Relaxed structures: PrNiB2

In PrNiB2, every Pr atom was replaced by Y or La. Each began in the structure of PrNiB2, and the atoms and the lattice relaxed within its symmetry.

LaNiB2 (Amm2), relaxed in AM05+U (VASP):
{"group": "Amm2", "cell": {"a": 4.144, "b": 4.832, "c": 5.987}, "sites": [["B", "4e", 0.5, 0.1677, 0.7009], ["La", "2a", 0, 0, 0.9972], ["Ni", "2b", 0.5, 0, 0.3858]]}

LaNiB2 (Amm2), relaxed in r2SCAN (our DFT code):
{"group": "Amm2", "cell": {"a": 4.205, "b": 4.854, "c": 6.059}, "sites": [["B", "4e", 0.5, 0.1658, 0.7006], ["La", "2a", 0, 0, 0.9998], ["Ni", "2b", 0.5, 0, 0.3837]]}

LaNiB2 (Amm2), relaxed in HSE06 (our DFT code):
{"group": "Amm2", "cell": {"a": 4.161, "b": 4.834, "c": 6.093}, "sites": [["B", "4e", 0.5, 0.1659, 0.7], ["La", "2a", 0, 0, 0.0001], ["Ni", "2b", 0.5, 0, 0.3846]]}
